Relaxed structures: Hf2Ti5N7

The amount of C in Hf2Ti5N7 was varied, by putting it in place of one N atom (site 4 of 4) in cells of 28 and 14 atoms. In each cell the atoms and the lattice relaxed.

Hf2Ti5N7 (C2/m), relaxed in PBEsol:
{"group": "C2/m", "cell": {"a": 13.293, "b": 3.045, "c": 7.465, "beta": 112.35}, "sites": [["Hf", "4i", 0.073, 0, 0.7198], ["N", "2d", 0, 0.5, 0.5], ["N", "4i", 0.0731, 0, 0.2134], ["N", "4i", 0.147, 0.5, 0.9396], ["N", "4i", 0.2151, 0, 0.6407], ["Ti", "2b", 0, 0.5, 0], ["Ti", "4i", 0.1483, 0.5, 0.4259], ["Ti", "4i", 0.2101, 0, 0.1469]]}

Hf2Ti5N7 (C2/m), relaxed in r2SCAN+rVV10:
{"group": "C2/m", "cell": {"a": 13.365, "b": 3.057, "c": 7.499, "beta": 112.39}, "sites": [["Hf", "4i", 0.0729, 0, 0.7196], ["N", "2d", 0, 0.5, 0.5], ["N", "4i", 0.0728, 0, 0.2138], ["N", "4i", 0.1466, 0.5, 0.9382], ["N", "4i", 0.2147, 0, 0.6412], ["Ti", "2b", 0, 0.5, 0], ["Ti", "4i", 0.1489, 0.5, 0.4259], ["Ti", "4i", 0.2094, 0, 0.1467]]}

C substituting for N (site 4 of 4) in Hf2Ti5N7 (C2/m), 7.14% C, relaxed in r2SCAN:
28
Lattice="-0.0009 -6.1386 0.0005 -6.7091 -1.5356 0.0216 -3.8615 1.5347 -6.9425" pbc="T T T"
Ti -10.566 -1.526 -6.918
N -6.001 -3.07 -6.49
N -5.996 0 -6.494
Ti -8.185 -3.071 -5.921
Ti -8.18 0 -5.903
N -3.499 -4.605 -5.47
N -3.493 -1.535 -5.466
Hf -5.64 -4.602 -4.983
Hf -5.631 -1.537 -4.988
N -7.765 -4.599 -4.434
N -7.764 -1.541 -4.438
Ti -3.077 -3.101 -3.969
Ti -3.075 0.029 -3.96
N -5.297 -3.064 -3.461
N -5.288 -0.006 -3.466
Ti -7.483 -6.14 -2.939
Ti -7.497 -3.068 -2.936
C -2.789 -4.604 -2.487
N -2.798 -1.536 -2.489
Hf -4.926 -4.605 -1.938
Hf -4.92 -1.535 -1.933
N -7.086 -4.598 -1.455
N -7.071 -1.542 -1.468
Ti -2.396 -6.111 -1.022
Ti -2.41 -3.096 -1.025
N -4.579 -6.142 -0.411
N -4.58 -3.066 -0.412
Ti -0.009 -4.613 -0.012

C substituting for N (site 4 of 4) in Hf2Ti5N7 (C2/m), 7.14% C, relaxed in PBEsol:
28
Lattice="-0.0011 -6.0986 0.0007 -6.6605 -1.5259 0.0188 -3.8362 1.5247 -6.9004" pbc="T T T"
Ti -10.495 -1.518 -6.881
N -5.963 -3.05 -6.465
N -5.96 0 -6.467
Ti -8.116 -3.051 -5.882
Ti -8.112 -0.001 -5.869
N -3.468 -4.574 -5.437
N -3.464 -1.525 -5.435
Hf -5.6 -4.572 -4.955
Hf -5.594 -1.527 -4.959
N -7.717 -4.571 -4.406
N -7.716 -1.529 -4.408
Ti -3.067 -3.072 -3.948
Ti -3.065 0.022 -3.943
N -5.258 -3.045 -3.44
N -5.249 -0.006 -3.445
Ti -7.418 -6.1 -2.925
Ti -7.434 -3.049 -2.922
C -2.765 -4.574 -2.476
N -2.774 -1.525 -2.478
Hf -4.896 -4.575 -1.925
Hf -4.888 -1.525 -1.922
N -7.028 -1.53 -1.459
N -7.043 -4.57 -1.447
Ti -2.388 -6.079 -1.015
Ti -2.4 -3.07 -1.017
N -4.542 -6.102 -0.4
N -4.542 -3.047 -0.4
Ti -0.007 -4.581 -0.008

C substituting for N (site 4 of 4) in Hf2Ti5N7 (C2/m), 14.3% C, relaxed in r2SCAN:
14
Lattice="0 -3.0691 0 6.7267 1.5345 -0.0231 -2.8563 0 6.9787" pbc="T T T"
N 4.588 0 0.439
Ti 2.393 0 1.007
N 0.366 0 1.468
Hf 4.951 -1.535 1.94
N 2.815 -1.535 2.486
Ti 0.787 -1.535 2.994
N 5.286 0 3.46
Ti 3.093 0 3.993
C 1.081 0 4.462
Hf -1.058 0 5.016
N 3.499 -1.535 5.472
Ti 1.454 -1.535 5.925
N -0.731 -1.535 6.549
Ti 3.867 0 6.946

C substituting for N (site 4 of 4) in Hf2Ti5N7 (C2/m), 14.3% C, relaxed in PBEsol:
14
Lattice="0 -3.0497 0 6.6758 1.5249 -0.0191 -2.8308 0 6.9328" pbc="T T T"
N 4.549 0 0.425
Ti 2.389 0 1.004
N 0.372 0 1.458
Hf 4.914 -1.525 1.93
N 2.788 -1.525 2.476
Ti 0.773 -1.525 2.969
N 5.251 0 3.443
Ti 3.084 0 3.966
C 1.079 0 4.431
Hf -1.054 0 4.985
N 3.467 -1.525 5.441
Ti 1.439 -1.525 5.893
N -0.716 -1.525 6.516
Ti 3.84 0 6.906

C substituting for N (site 4 of 4) in Hf2Ti5N7 (C2/m), 14.3% C, relaxed in r2SCAN+rVV10:
14
Lattice="0 -3.0633 0 6.7108 1.5317 -0.0216 -2.8481 0 6.9645" pbc="T T T"
N 4.575 0 0.437
Ti 2.392 0 1.005
N 0.367 0 1.465
Hf 4.94 -1.532 1.938
N 2.809 -1.532 2.482
Ti 0.783 -1.532 2.987
N 5.274 0 3.455
Ti 3.089 0 3.986
C 1.079 0 4.453
Hf -1.056 0 5.006
N 3.491 -1.532 5.463
Ti 1.448 -1.532 5.915
N -0.726 -1.532 6.537
Ti 3.859 0 6.933
